Relaxed structures: SrTiO3

In SrTiO3, one Sr atom in 8 was replaced by Mg, Ba or La. All runs used one cell of 40 atoms, in which the atoms and the lattice relaxed.

Mg substituting for Sr in SrTiO3 (Pm-3m), 1 in 8, relaxed in PBEsol (Quantum ESPRESSO):
{"group": "Pm-3m", "cell": {"a": 7.764}, "sites": [["Mg", "1a", 0, 0, 0], ["O", "12i", 0, 0.2472, 0.2472], ["O", "12j", 0.2488, 0.2488, 0.5], ["Sr", "1b", 0.5, 0.5, 0.5], ["Sr", "3c", 0, 0.5, 0.5], ["Sr", "3d", 0, 0, 0.5], ["Ti", "8g", 0.2487, 0.2487, 0.2487]]}

La substituting for Sr in SrTiO3 (Pm-3m), 1 in 8, relaxed in PBEsol (Quantum ESPRESSO):
{"group": "Pm-3m", "cell": {"a": 7.79}, "sites": [["La", "1a", 0, 0, 0], ["O", "12i", 0, 0.2458, 0.2458], ["O", "12j", 0.2489, 0.2489, 0.5], ["Sr", "1b", 0.5, 0.5, 0.5], ["Sr", "3c", 0, 0.5, 0.5], ["Sr", "3d", 0, 0, 0.5], ["Ti", "8g", 0.2505, 0.2505, 0.2505]]}
